Relaxed structures: Cd5ZnS4Te2

In Cd5ZnS4Te2, one Te atom in 8 (site 2 of 2) was replaced by P, Se or Br. All runs used one cell of 48 atoms, in which the atoms and the lattice relaxed.

Cd5ZnS4Te2 (P3m1), relaxed in r2SCAN:
{"group": "P3m1", "cell": {"a": 4.256, "c": 20.985}, "sites": [["Cd", "1a", 0, 0, 0.1683], ["Cd", "1a", 0, 0, 0.8181], ["Cd", "1c", "2/3", "1/3", 0.3627], ["Cd", "1c", "2/3", "1/3", 0.6597], ["Cd", "1c", "2/3", "1/3", 0.9755], ["S", "1a", 0, 0, 0.3991], ["S", "1a", 0, 0, 0.6968], ["S", "1c", "2/3", "1/3", 0.5381], ["S", "1c", "2/3", "1/3", 0.855], ["Te", "1a", 0, 0, 0.0349], ["Te", "1c", "2/3", "1/3", 0.2278], ["Zn", "1a", 0, 0, 0.51]]}

Cd5ZnS4Te2 (P3m1), relaxed in r2SCAN+rVV10:
{"group": "P3m1", "cell": {"a": 4.231, "c": 20.906}, "sites": [["Cd", "1a", 0, 0, 0.1681], ["Cd", "1a", 0, 0, 0.818], ["Cd", "1c", "2/3", "1/3", 0.3627], ["Cd", "1c", "2/3", "1/3", 0.6596], ["Cd", "1c", "2/3", "1/3", 0.9752], ["S", "1a", 0, 0, 0.3993], ["S", "1a", 0, 0, 0.6967], ["S", "1c", "2/3", "1/3", 0.538], ["S", "1c", "2/3", "1/3", 0.8549], ["Te", "1a", 0, 0, 0.0351], ["Te", "1c", "2/3", "1/3", 0.2281], ["Zn", "1a", 0, 0, 0.5103]]}

P substituting for Te (site 2 of 2) in Cd5ZnS4Te2 (P3m1), 1 in 8, spin-polarized, relaxed in r2SCAN:
{"group": "P3m1", "cell": {"a": 8.439, "c": 21.001}, "sites": [["Cd", "1a", 0, 0, 0.0241], ["Cd", "1a", 0, 0, 0.3408], ["Cd", "1a", 0, 0, 0.6532], ["Cd", "1c", "2/3", "1/3", 0.182], ["Cd", "1c", "2/3", "1/3", 0.8289], ["Cd", "3d", 0.0001, 0.5001, 0.342], ["Cd", "3d", 0.0011, 0.5005, 0.0231], ["Cd", "3d", 0.002, 0.501, 0.6371], ["Cd", "3d", 0.1508, 0.3015, 0.8272], ["Cd", "3d", 0.1669, 0.3338, 0.182], ["P", "1a", 0, 0, 0.7736], ["S", "1a", 0, 0, 0.144], ["S", "1a", 0, 0, 0.4619], ["S", "1c", "2/3", "1/3", 0.3029], ["S", "1c", "2/3", "1/3", 0.6018], ["S", "3d", 0.0003, 0.5001, 0.4632], ["S", "3d", 0.1636, 0.3271, 0.603], ["S", "3d", 0.167, 0.3339, 0.3028], ["S", "3d", 0.5, 0, 0.1431], ["Te", "1c", "2/3", "1/3", 0.9623], ["Te", "3d", 0.0067, 0.5034, 0.7725], ["Te", "3d", 0.1663, 0.3325, 0.9613], ["Zn", "1c", "2/3", "1/3", 0.4913], ["Zn", "3d", 0.1649, 0.3298, 0.4924]]}

P substituting for Te (site 2 of 2) in Cd5ZnS4Te2 (P3m1), 1 in 8, spin-polarized, relaxed in PBEsol:
{"group": "P3m1", "cell": {"a": 8.354, "c": 20.828}, "sites": [["Cd", "1a", 0, 0, 0.0244], ["Cd", "1a", 0, 0, 0.3408], ["Cd", "1a", 0, 0, 0.6529], ["Cd", "1c", "2/3", "1/3", 0.1821], ["Cd", "1c", "2/3", "1/3", 0.8277], ["Cd", "3d", 0.0002, 0.5001, 0.342], ["Cd", "3d", 0.0021, 0.501, 0.6377], ["Cd", "3d", 0.1502, 0.3005, 0.8278], ["Cd", "3d", 0.167, 0.334, 0.1819], ["Cd", "3d", 0.5001, 0.0001, 0.0232], ["P", "1a", 0, 0, 0.7733], ["S", "1a", 0, 0, 0.144], ["S", "1a", 0, 0, 0.4618], ["S", "1c", "2/3", "1/3", 0.3029], ["S", "1c", "2/3", "1/3", 0.6022], ["S", "3d", 0.0004, 0.5002, 0.4632], ["S", "3d", 0.1635, 0.3271, 0.6031], ["S", "3d", 0.167, 0.334, 0.3026], ["S", "3d", 0.5001, 0.0002, 0.1429], ["Te", "1c", "2/3", "1/3", 0.9611], ["Te", "3d", 0.0089, 0.5044, 0.7727], ["Te", "3d", 0.1663, 0.3326, 0.9612], ["Zn", "1c", "2/3", "1/3", 0.4911], ["Zn", "3d", 0.1651, 0.3303, 0.4921]]}

P substituting for Te (site 2 of 2) in Cd5ZnS4Te2 (P3m1), 1 in 8, spin-polarized, relaxed in r2SCAN+rVV10:
{"group": "P3m1", "cell": {"a": 8.387, "c": 20.927}, "sites": [["Cd", "1a", 0, 0, 0.0243], ["Cd", "1a", 0, 0, 0.3409], ["Cd", "1a", 0, 0, 0.6531], ["Cd", "1c", "2/3", "1/3", 0.1821], ["Cd", "1c", "2/3", "1/3", 0.8288], ["Cd", "3d", 0.0001, 0.5001, 0.3422], ["Cd", "3d", 0.0007, 0.5004, 0.0233], ["Cd", "3d", 0.0021, 0.5011, 0.6372], ["Cd", "3d", 0.1506, 0.3012, 0.8277], ["Cd", "3d", 0.1669, 0.3338, 0.182], ["P", "1a", 0, 0, 0.7733], ["S", "1a", 0, 0, 0.144], ["S", "1a", 0, 0, 0.4619], ["S", "1c", "2/3", "1/3", 0.303], ["S", "1c", "2/3", "1/3", 0.6018], ["S", "3d", 0.0004, 0.5002, 0.4633], ["S", "3d", 0.1634, 0.3267, 0.6028], ["S", "3d", 0.167, 0.334, 0.3027], ["S", "3d", 0.5, 0.0001, 0.1431], ["Te", "1c", "2/3", "1/3", 0.9618], ["Te", "3d", 0.0074, 0.5037, 0.7723], ["Te", "3d", 0.1664, 0.3327, 0.9611], ["Zn", "1c", "2/3", "1/3", 0.4911], ["Zn", "3d", 0.165, 0.3299, 0.4921]]}

Se substituting for Te (site 2 of 2) in Cd5ZnS4Te2 (P3m1), 1 in 8, relaxed in r2SCAN:
{"group": "P3m1", "cell": {"a": 8.487, "c": 20.927}, "sites": [["Cd", "1a", 0, 0, 0.0246], ["Cd", "1a", 0, 0, 0.3403], ["Cd", "1a", 0, 0, 0.6449], ["Cd", "1c", "2/3", "1/3", 0.181], ["Cd", "1c", "2/3", "1/3", 0.8329], ["Cd", "3d", 0.0036, 0.5018, 0.0229], ["Cd", "3d", 0.1603, 0.3207, 0.8281], ["Cd", "3d", 0.167, 0.3341, 0.1817], ["Cd", "3d", 0.5, 0.0001, 0.341], ["Cd", "3d", 0.5002, 0.0004, 0.6375], ["S", "1a", 0, 0, 0.145], ["S", "1a", 0, 0, 0.4623], ["S", "1c", "2/3", "1/3", 0.3029], ["S", "1c", "2/3", "1/3", 0.6011], ["S", "3d", 0.0006, 0.5003, 0.463], ["S", "3d", 0.0006, 0.5003, 0.1438], ["S", "3d", 0.165, 0.33, 0.6029], ["S", "3d", 0.1668, 0.3337, 0.3033], ["Se", "1a", 0, 0, 0.7733], ["Te", "1c", "2/3", "1/3", 0.9657], ["Te", "3d", 0.1654, 0.3308, 0.9623], ["Te", "3d", 0.5003, 0.0006, 0.7723], ["Zn", "1c", "2/3", "1/3", 0.4903], ["Zn", "3d", 0.1655, 0.3309, 0.4916]]}

Se substituting for Te (site 2 of 2) in Cd5ZnS4Te2 (P3m1), 1 in 8, relaxed in PBEsol:
{"group": "P3m1", "cell": {"a": 8.393, "c": 20.807}, "sites": [["Cd", "1a", 0, 0, 0.0255], ["Cd", "1a", 0, 0, 0.3406], ["Cd", "1a", 0, 0, 0.6445], ["Cd", "1c", "2/3", "1/3", 0.1814], ["Cd", "1c", "2/3", "1/3", 0.8331], ["Cd", "3d", 0.0038, 0.5019, 0.0236], ["Cd", "3d", 0.1602, 0.3204, 0.8283], ["Cd", "3d", 0.1671, 0.3342, 0.1822], ["Cd", "3d", 0.5001, 0.0001, 0.3413], ["Cd", "3d", 0.5001, 0.0003, 0.6373], ["S", "1a", 0, 0, 0.145], ["S", "1a", 0, 0, 0.4623], ["S", "1c", "2/3", "1/3", 0.3028], ["S", "1c", "2/3", "1/3", 0.6011], ["S", "3d", 0.0006, 0.5003, 0.1436], ["S", "3d", 0.0006, 0.5003, 0.463], ["S", "3d", 0.165, 0.3301, 0.6029], ["S", "3d", 0.1668, 0.3337, 0.3032], ["Se", "1a", 0, 0, 0.773], ["Te", "1c", "2/3", "1/3", 0.9653], ["Te", "3d", 0.1652, 0.3304, 0.962], ["Te", "3d", 0.5003, 0.0005, 0.7721], ["Zn", "1c", "2/3", "1/3", 0.4897], ["Zn", "3d", 0.1656, 0.3312, 0.491]]}

Se substituting for Te (site 2 of 2) in Cd5ZnS4Te2 (P3m1), 1 in 8, relaxed in r2SCAN+rVV10:
{"group": "P3m1", "cell": {"a": 8.435, "c": 20.847}, "sites": [["Cd", "1a", 0, 0, 0.0249], ["Cd", "1a", 0, 0, 0.3404], ["Cd", "1a", 0, 0, 0.6451], ["Cd", "1c", "2/3", "1/3", 0.181], ["Cd", "1c", "2/3", "1/3", 0.8335], ["Cd", "3d", 0.0042, 0.5021, 0.0232], ["Cd", "3d", 0.1604, 0.3208, 0.8281], ["Cd", "3d", 0.167, 0.3341, 0.1819], ["Cd", "3d", 0.5001, 0.0001, 0.3411], ["Cd", "3d", 0.5001, 0.0003, 0.6375], ["S", "1a", 0, 0, 0.1452], ["S", "1a", 0, 0, 0.4623], ["S", "1c", "2/3", "1/3", 0.3029], ["S", "1c", "2/3", "1/3", 0.6009], ["S", "3d", 0.0006, 0.5003, 0.4631], ["S", "3d", 0.0007, 0.5003, 0.1439], ["S", "3d", 0.1649, 0.3298, 0.6028], ["S", "3d", 0.1668, 0.3337, 0.3034], ["Se", "1a", 0, 0, 0.773], ["Te", "1c", "2/3", "1/3", 0.9659], ["Te", "3d", 0.1653, 0.3306, 0.962], ["Te", "3d", 0.5005, 0.001, 0.772], ["Zn", "1c", "2/3", "1/3", 0.49], ["Zn", "3d", 0.1655, 0.331, 0.4913]]}

Br substituting for Te (site 2 of 2) in Cd5ZnS4Te2 (P3m1), 1 in 8, relaxed in r2SCAN:
{"group": "P3m1", "cell": {"a": 8.504, "c": 21.058}, "sites": [["Br", "1a", 0, 0, 0.7707], ["Cd", "1a", 0, 0, 0.0272], ["Cd", "1a", 0, 0, 0.3421], ["Cd", "1a", 0, 0, 0.6205], ["Cd", "1c", "2/3", "1/3", 0.1825], ["Cd", "1c", "2/3", "1/3", 0.8378], ["Cd", "3d", 0.0048, 0.5024, 0.0258], ["Cd", "3d", 0.1669, 0.3338, 0.1837], ["Cd", "3d", 0.1711, 0.3422, 0.8318], ["Cd", "3d", 0.5001, 0.0002, 0.3408], ["Cd", "3d", 0.5016, 0.0032, 0.635], ["S", "1a", 0, 0, 0.1459], ["S", "1a", 0, 0, 0.4645], ["S", "1c", "2/3", "1/3", 0.3037], ["S", "1c", "2/3", "1/3", 0.5997], ["S", "3d", 0.0006, 0.5003, 0.4626], ["S", "3d", 0.001, 0.5005, 0.1453], ["S", "3d", 0.1663, 0.3327, 0.3046], ["S", "3d", 0.1683, 0.3366, 0.6015], ["Te", "1c", "2/3", "1/3", 0.9687], ["Te", "3d", 0.1651, 0.3303, 0.964], ["Te", "3d", 0.5034, 0.0068, 0.7713], ["Zn", "1c", "2/3", "1/3", 0.4878], ["Zn", "3d", 0.1686, 0.3373, 0.4885]]}

Br substituting for Te (site 2 of 2) in Cd5ZnS4Te2 (P3m1), 1 in 8, relaxed in PBEsol:
{"group": "P3m1", "cell": {"a": 8.419, "c": 20.871}, "sites": [["Br", "1a", 0, 0, 0.7705], ["Cd", "1a", 0, 0, 0.0276], ["Cd", "1a", 0, 0, 0.3418], ["Cd", "1a", 0, 0, 0.6231], ["Cd", "1c", "2/3", "1/3", 0.1822], ["Cd", "1c", "2/3", "1/3", 0.8388], ["Cd", "3d", 0.006, 0.503, 0.0257], ["Cd", "3d", 0.167, 0.3341, 0.1836], ["Cd", "3d", 0.1711, 0.3423, 0.8315], ["Cd", "3d", 0.5002, 0.0004, 0.3409], ["Cd", "3d", 0.5016, 0.0032, 0.6352], ["S", "1a", 0, 0, 0.1462], ["S", "1a", 0, 0, 0.4642], ["S", "1c", "2/3", "1/3", 0.3035], ["S", "1c", "2/3", "1/3", 0.5997], ["S", "3d", 0.0004, 0.5002, 0.4627], ["S", "3d", 0.0011, 0.5006, 0.1451], ["S", "3d", 0.1664, 0.3328, 0.3045], ["S", "3d", 0.1682, 0.3363, 0.6017], ["Te", "1c", "2/3", "1/3", 0.9694], ["Te", "3d", 0.1648, 0.3295, 0.9636], ["Te", "3d", 0.5041, 0.0082, 0.7712], ["Zn", "1c", "2/3", "1/3", 0.4873], ["Zn", "3d", 0.168, 0.3361, 0.4883]]}

Br substituting for Te (site 2 of 2) in Cd5ZnS4Te2 (P3m1), 1 in 8, relaxed in r2SCAN+rVV10:
{"group": "P3m1", "cell": {"a": 8.448, "c": 20.97}, "sites": [["Br", "1a", 0, 0, 0.7683], ["Cd", "1a", 0, 0, 0.0276], ["Cd", "1a", 0, 0, 0.3421], ["Cd", "1a", 0, 0, 0.6248], ["Cd", "1c", "2/3", "1/3", 0.1825], ["Cd", "1c", "2/3", "1/3", 0.8388], ["Cd", "3d", 0.0066, 0.5033, 0.0259], ["Cd", "3d", 0.167, 0.334, 0.1838], ["Cd", "3d", 0.1708, 0.3417, 0.8312], ["Cd", "3d", 0.5002, 0.0004, 0.3412], ["Cd", "3d", 0.5015, 0.003, 0.6348], ["S", "1a", 0, 0, 0.1462], ["S", "1a", 0, 0, 0.4643], ["S", "1c", "2/3", "1/3", 0.3037], ["S", "1c", "2/3", "1/3", 0.5995], ["S", "3d", 0.0005, 0.5003, 0.463], ["S", "3d", 0.0012, 0.5006, 0.1452], ["S", "3d", 0.1664, 0.3328, 0.3047], ["S", "3d", 0.1679, 0.3358, 0.6016], ["Te", "1c", "2/3", "1/3", 0.9694], ["Te", "3d", 0.1647, 0.3294, 0.9631], ["Te", "3d", 0.504, 0.0079, 0.7708], ["Zn", "1c", "2/3", "1/3", 0.4874], ["Zn", "3d", 0.1678, 0.3357, 0.4885]]}
